Relaxed structures: Cr2AgTe4

In Cr2AgTe4, every Cr atom was replaced by Mn, Ni or Mo. Each began in the structure of Cr2AgTe4, and the atoms and the lattice relaxed within its symmetry.

Mo2AgTe4 (Fd-3m), held on the lattice of Cr2AgTe4, spin-polarized, relaxed in PBEsol (VASP):
{"group": "Fd-3m", "origin": 2, "cell": {"a": 11.277}, "sites": [["Ag", "8a", 0.125, 0.125, 0.125], ["Mo", "16d", 0, 0, 0.5], ["Te", "32e", 0.0087, 0.0087, 0.7413]]}
